Relaxed structures: LaPt5

In LaPt5, every La atom was replaced by Li, Ca or Y. Each began in the structure of LaPt5, and the atoms and the lattice relaxed within its symmetry.

LaPt5 (P6/mmm), relaxed in revPBE (GPAW):
{"group": "P6/mmm", "cell": {"a": 5.476, "c": 4.457}, "sites": [["La", "1a", 0, 0, 0], ["Pt", "2c", "1/3", "2/3", 0], ["Pt", "3g", 0, 0.5, 0.5]]}

LiPt5 (P6/mmm), unstable to distortion according to a learned potential, relaxed in revPBE (GPAW):
{"group": "P6/mmm", "cell": {"a": 5.319, "c": 4.445}, "sites": [["Li", "1a", 0, 0, 0], ["Pt", "2c", "1/3", "2/3", 0], ["Pt", "3g", 0, 0.5, 0.5]]}

LiPt5 (P6/mmm), unstable to distortion according to a learned potential, relaxed in r2SCAN (our DFT code):
{"group": "P6/mmm", "cell": {"a": 5.257, "c": 4.389}, "sites": [["Li", "1a", 0, 0, 0], ["Pt", "2c", "1/3", "2/3", 0], ["Pt", "3g", 0, 0.5, 0.5]]}

CaPt5 (P6/mmm), relaxed in revPBE (GPAW):
{"group": "P6/mmm", "cell": {"a": 5.417, "c": 4.448}, "sites": [["Ca", "1a", 0, 0, 0], ["Pt", "2c", "1/3", "2/3", 0], ["Pt", "3g", 0, 0.5, 0.5]]}

YPt5 (P6/mmm), relaxed in revPBE (GPAW):
{"group": "P6/mmm", "cell": {"a": 5.361, "c": 4.494}, "sites": [["Pt", "2c", "1/3", "2/3", 0], ["Pt", "3g", 0, 0.5, 0.5], ["Y", "1a", 0, 0, 0]]}
